Orthorhombic ScMnIr from first principles

ScMnIr was modelled from ZrMnIr (Imma) by replacing Zr by Sc.

We optimised the atoms and lattice with plane-wave PBEsol in VASP, keeping the symmetry. For comparison we relaxed it with the machine-learned potential PET-OMat-S.

Computing times, on virtual CPUs of a shared Intel Xeon server
Method | k-points | One run
PBEsol (VASP) | 11×11×11 | not given
r2SCAN (VASP) | 11×11×11 | not given
PET-OMat-S | n/a | under 1 s on 1 CPU
PBEsol+DMFT (w2dynamics) | 10×10×10 | 6.3 min on 8 CPUs
One run is the wall time to compute the 6-atom cell from scratch, at fixed geometry with those k-points, plus any analysis of its bands, orbitals and charges, which differs between methods. DMFT's k-points and times are for primitive cells, which can have fewer atoms, and one run covers its bands and all the iterations of its loop.

The formation energy's elemental references include antiferromagnetic fcc Mn. The density of states is a broadened average over interpolated bands, and can be 20% or more from the value at the Fermi level itself. Bulk ScMnIr was computed with one antiparallel order, which can lower its symmetry. At its relaxed geometry under PBEsol, the parallel order ends about 140 meV per magnetic atom higher, and no other order was tried.

Orthorhombic, Imma (No. 74), with a = 4.749 Å, b = 5.340 Å, c = 7.202 Å
Mn 4c (1/4, 1/4, 1/4)
Sc 4e (0, 1/4, 0.622)
Ir 4a (0, 0, 0)

Formation energy (eV/atom): PBEsol gives −0.639, PET-OMat-S gives −0.627
Volume per atom (Å³): PBEsol gives 15.22, PET-OMat-S gives 15.86
Bulk modulus (GPa): PET-OMat-S gives 148
Density of states at E_F (states/eV per atom): PBEsol gives 0.68

It has no band gap in PBEsol. Dynamical mean-field theory (PBEsol+DMFT in w2dynamics; U = 6 eV and J = 0.76 eV on Mn d) describes the paramagnet at 600 K. Such results depend on U and J. The paramagnet is a bad metal, in which d electrons of Mn scatter too strongly to form quasiparticles, so it has no mass enhancement. It has unscreened d moments of up to 1.9 μB.

At 0 K, PET-OMat-S finds no imaginary vibration in a supercell of 48 atoms.